Tetragonal RuCo2TiSi8 from first principles

This crystal was derived from RuCo2NiSi8 (P4/mmm; itself made from CoSi2 by substitution) by replacing Ni by Ti.

Structure relaxed by PBEsol in the program VASP. Also run on that structure: SCAN (VASP). Relaxed separately: the machine-learned potential SevenNet-l3i5.

Computing times, on virtual CPUs of a shared server
Method | k-points | One run
PBEsol (VASP) | 6×6×6 | 2.4 min on 1 CPU
SCAN (VASP) | 6×6×6 | 3.9 min on 4 CPUs
SevenNet-l3i5 | n/a | 1 s on 1 CPU
One run is the wall time to compute the 12-atom cell from scratch, at fixed geometry with those k-points, plus any analysis of its bands, orbitals and charges, which differs between methods.

The cell's proportions changed by 29% as it relaxed. The density of states is a broadened average over interpolated bands, and can be 20% or more from the value at the Fermi level itself. The properties listed below are for a state with no moment on Co.

Property | PBEsol | SevenNet-l3i5 | SCAN
Formation energy (eV/atom) | −0.442 | −0.394 | n/a
Volume per atom (Å³) | 13.88 | 14.36 | n/a
Bulk modulus (GPa) | n/a | 143 | n/a
Density of states within 0.4 eV of E_F (states/eV per atom) | 0.29 | n/a | 0.22

It has no band gap in PBEsol, and the states at the Fermi level are mainly Co d, Ru d and Ti d.

At 0 K, SevenNet-l3i5 finds it unstable, with imaginary vibration at the zone centre (down to 76i cm⁻¹).

{"space_group": "P4/mmm (No. 123)", "abc_angstrom": [5.012, 5.012, 6.633], "angles": [90, 90, 90], "sites": [["Si", "8r", 0.251, 0.251, 0.2814], ["Co", "2e", 0, 0.5, 0.5], ["Ti", "1a", 0, 0, 0], ["Ru", "1c", 0.5, 0.5, 0]]}